Relaxed structures: TaNbS4

Sheets with different numbers of (100) layers were taken from layered TaNbS4, stacked as in the bulk. Indices refer to the conventional cell of the ordered crystal (Cm). On the hexagonal axes of the simpler crystal in which Nb and Ta aren't told apart, (100) is of the type {0001}. Each sheet stands free in vacuum, and its atoms and in-plane lattice relaxed.

A sheet of TaNbS4 (Cm), 1 layer, relaxed in PBE+D3(BJ) (VASP):
6
Lattice="5.7469 0 0 0 3.3063 0 0 0 16.156" pbc="T T F"
S 3.832 0 6.495
S 0.959 1.653 6.527
Ta 5.713 0 8.077
Nb 2.903 1.653 8.078
S 0.959 1.653 9.628
S 3.832 0 9.66

A sheet of TaNbS4 (Cm), 2 layers, relaxed in PBE+D3(BJ) (VASP):
12
Lattice="5.7373 0 0 0 3.3004 0 0 0 22.0806" pbc="T T F"
S 3.822 0 6.478
S 0.954 1.65 6.51
Ta 5.701 0 8.063
Nb 2.894 1.65 8.065
S 3.822 0 9.641
S 0.954 1.65 9.612
S 2.867 1.65 12.438
S 0 0 12.468
Nb 1.94 0 14.012
Ta 4.747 1.65 14.015
S 0 0 15.572
S 2.868 1.65 15.602
